Relaxed structures: SiSn

In SiSn, one Sn atom in 16 was replaced by Al or Ga. All runs used one cell of 32 atoms, in which the atoms and the lattice relaxed.

Al substituting for Sn in SiSn (Pmna), 1 in 16, relaxed in r2SCAN:
32
Lattice="-8.2256 -0.0024 -5.9922 8.2256 -0.0024 -5.9922 0 -8.5298 5.9889" pbc="T T T"
Sn 0 -1.271 -9.561
Si 0 -3.452 -8.14
Si -2.058 -3.419 -6.842
Si 2.058 -3.419 -6.842
Sn -6.154 -1.264 -5.425
Sn -1.904 -1.289 -5.357
Sn 1.904 -1.289 -5.357
Sn 6.154 -1.264 -5.425
Si -2.05 -5.088 -5.149
Si 2.05 -5.088 -5.149
Si -4.109 -5.095 -3.847
Si 0 -5.063 -3.84
Si 4.109 -5.095 -3.847
Sn -4.066 -1.269 -3.597
Sn 4.066 -1.269 -3.597
Al 0 -1.31 -3.522
Sn -4.118 -7.266 -2.411
Sn 4.118 -7.266 -2.411
Sn 0 -7.239 -2.42
Si 0 -3.366 -2.173
Si -4.109 -3.428 -2.147
Si 4.109 -3.428 -2.147
Si -2.046 -3.439 -0.858
Si 2.046 -3.439 -0.858
Sn -2.058 -7.287 -0.557
Sn 2.058 -7.287 -0.557
Sn -6.222 -7.245 -0.604
Sn 6.222 -7.245 -0.604
Si -2.055 -5.094 0.848
Si 2.055 -5.094 0.848
Si 0 -5.114 2.156
Sn 0 -7.369 3.462

Al substituting for Sn in SiSn (Pmna), 1 in 16, relaxed in PBEsol:
32
Lattice="-8.1826 -0.002 -5.9775 8.1826 -0.002 -5.9775 0 -8.4936 5.9747" pbc="T T T"
Sn 0 -1.267 -9.527
Si 0 -3.443 -8.115
Si -2.049 -3.409 -6.831
Si 2.049 -3.409 -6.831
Sn -6.124 -1.261 -5.416
Sn -1.874 -1.289 -5.35
Sn 1.874 -1.289 -5.35
Sn 6.124 -1.261 -5.416
Si -2.04 -5.059 -5.132
Si 2.04 -5.059 -5.132
Si -4.087 -5.071 -3.838
Si 4.087 -5.071 -3.838
Si 0 -5.031 -3.836
Sn -4.036 -1.267 -3.592
Sn 4.036 -1.267 -3.592
Al 0 -1.312 -3.488
Sn -4.099 -7.235 -2.406
Sn 0 -7.199 -2.421
Sn 4.099 -7.235 -2.406
Si 0 -3.364 -2.154
Si -4.086 -3.416 -2.141
Si 4.086 -3.416 -2.141
Si -2.038 -3.431 -0.858
Si 2.038 -3.431 -0.858
Sn -6.199 -7.208 -0.598
Sn 6.199 -7.208 -0.598
Sn -2.046 -7.253 -0.549
Sn 2.046 -7.253 -0.549
Si -2.047 -5.068 0.851
Si 2.047 -5.068 0.851
Si 0 -5.082 2.142
Sn 0 -7.329 3.436

Al substituting for Sn in SiSn (Pmna), 1 in 16, relaxed in HSE06:
32
Lattice="-8.2098 -0.0022 -5.9835 8.2098 -0.0022 -5.9835 0 -8.5158 5.9804" pbc="T T T"
Sn 0 -1.268 -9.546
Si 0 -3.444 -8.128
Si -2.054 -3.412 -6.832
Si 2.054 -3.412 -6.832
Sn -6.142 -1.261 -5.418
Sn -1.898 -1.286 -5.353
Sn 1.898 -1.286 -5.353
Sn 6.142 -1.261 -5.418
Si -2.046 -5.082 -5.141
Si 2.046 -5.082 -5.141
Si -4.101 -5.09 -3.84
Si 0 -5.055 -3.835
Si 4.101 -5.09 -3.84
Sn -4.056 -1.266 -3.592
Sn 4.056 -1.266 -3.592
Al 0 -1.306 -3.51
Sn -4.111 -7.256 -2.406
Sn 4.111 -7.256 -2.406
Sn 0 -7.227 -2.419
Si 0 -3.362 -2.167
Si -4.101 -3.421 -2.145
Si 4.101 -3.421 -2.145
Si -2.042 -3.432 -0.856
Si 2.042 -3.432 -0.856
Sn -2.052 -7.275 -0.556
Sn 2.052 -7.275 -0.556
Sn -6.211 -7.234 -0.601
Sn 6.211 -7.234 -0.601
Si -2.051 -5.089 0.847
Si 2.051 -5.089 0.847
Si 0 -5.106 2.152
Sn 0 -7.352 3.457

Ga substituting for Sn in SiSn (Pmna), 1 in 16, relaxed in r2SCAN:
32
Lattice="-8.2269 -0.0018 -5.9847 8.2269 -0.0018 -5.9847 0 -8.5148 5.982" pbc="T T T"
Sn 0 -1.273 -9.555
Si 0 -3.452 -8.128
Si -2.054 -3.408 -6.829
Si 2.054 -3.408 -6.829
Sn -6.151 -1.259 -5.419
Sn 6.151 -1.259 -5.419
Sn -1.901 -1.286 -5.325
Sn 1.901 -1.286 -5.325
Si -2.049 -5.079 -5.142
Si 2.049 -5.079 -5.142
Si -4.112 -5.083 -3.845
Si 4.112 -5.083 -3.845
Si 0 -5.049 -3.836
Sn -4.071 -1.263 -3.586
Sn 4.071 -1.263 -3.586
Ga 0 -1.32 -3.522
Sn -4.116 -7.248 -2.402
Sn 0 -7.226 -2.418
Sn 4.116 -7.248 -2.402
Si 0 -3.335 -2.189
Si -4.113 -3.42 -2.141
Si 4.113 -3.42 -2.141
Si -2.044 -3.425 -0.865
Si 2.044 -3.425 -0.865
Sn -2.052 -7.277 -0.552
Sn 2.052 -7.277 -0.552
Sn -6.228 -7.233 -0.608
Sn 6.228 -7.233 -0.608
Si -2.051 -5.082 0.842
Si 2.051 -5.082 0.842
Si 0 -5.119 2.152
Sn 0 -7.391 3.444

Ga substituting for Sn in SiSn (Pmna), 1 in 16, relaxed in PBEsol:
32
Lattice="-8.1871 -0.0014 -5.9714 8.1871 -0.0014 -5.9714 0 -8.482 5.9692" pbc="T T T"
Sn 0 -1.271 -9.523
Si 0 -3.447 -8.105
Si -2.045 -3.398 -6.818
Si 2.045 -3.398 -6.818
Sn -6.126 -1.256 -5.413
Sn 6.126 -1.256 -5.413
Sn -1.875 -1.286 -5.317
Sn 1.875 -1.286 -5.317
Si -2.04 -5.052 -5.126
Si 2.04 -5.052 -5.126
Si -4.092 -5.059 -3.838
Si 4.092 -5.059 -3.838
Si 0 -5.023 -3.833
Sn -4.047 -1.262 -3.584
Sn 4.047 -1.262 -3.584
Ga 0 -1.322 -3.491
Sn -4.098 -7.219 -2.401
Sn 0 -7.191 -2.415
Sn 4.098 -7.219 -2.401
Si 0 -3.335 -2.174
Si -4.093 -3.408 -2.135
Si 4.093 -3.408 -2.135
Si -2.035 -3.419 -0.866
Si 2.035 -3.419 -0.866
Sn -6.205 -7.198 -0.603
Sn 6.205 -7.198 -0.603
Sn -2.044 -7.246 -0.543
Sn 2.044 -7.246 -0.543
Si -2.044 -5.057 0.845
Si 2.044 -5.057 0.845
Si 0 -5.091 2.14
Sn 0 -7.355 3.423

Ga substituting for Sn in SiSn (Pmna), 1 in 16, relaxed in HSE06:
32
Lattice="-8.2107 -0.0016 -5.9789 8.2107 -0.0016 -5.9789 0 -8.506 5.9765" pbc="T T T"
Sn 0 -1.27 -9.541
Si 0 -3.447 -8.121
Si -2.05 -3.404 -6.822
Si 2.05 -3.404 -6.822
Sn -6.142 -1.257 -5.415
Sn 6.142 -1.257 -5.415
Sn -1.895 -1.282 -5.329
Sn 1.895 -1.282 -5.329
Si -2.046 -5.075 -5.137
Si 2.046 -5.075 -5.137
Si -4.104 -5.081 -3.839
Si 4.104 -5.081 -3.839
Si 0 -5.047 -3.833
Sn -4.061 -1.261 -3.586
Sn 4.061 -1.261 -3.586
Ga 0 -1.314 -3.507
Sn -4.109 -7.244 -2.402
Sn 0 -7.219 -2.416
Sn 4.109 -7.244 -2.402
Si 0 -3.341 -2.182
Si -4.104 -3.414 -2.141
Si 4.104 -3.414 -2.141
Si -2.04 -3.422 -0.861
Si 2.04 -3.422 -0.861
Sn -2.049 -7.269 -0.553
Sn 2.049 -7.269 -0.553
Sn -6.214 -7.226 -0.605
Sn 6.214 -7.226 -0.605
Si -2.049 -5.08 0.842
Si 2.049 -5.08 0.842
Si 0 -5.112 2.149
Sn 0 -7.372 3.446
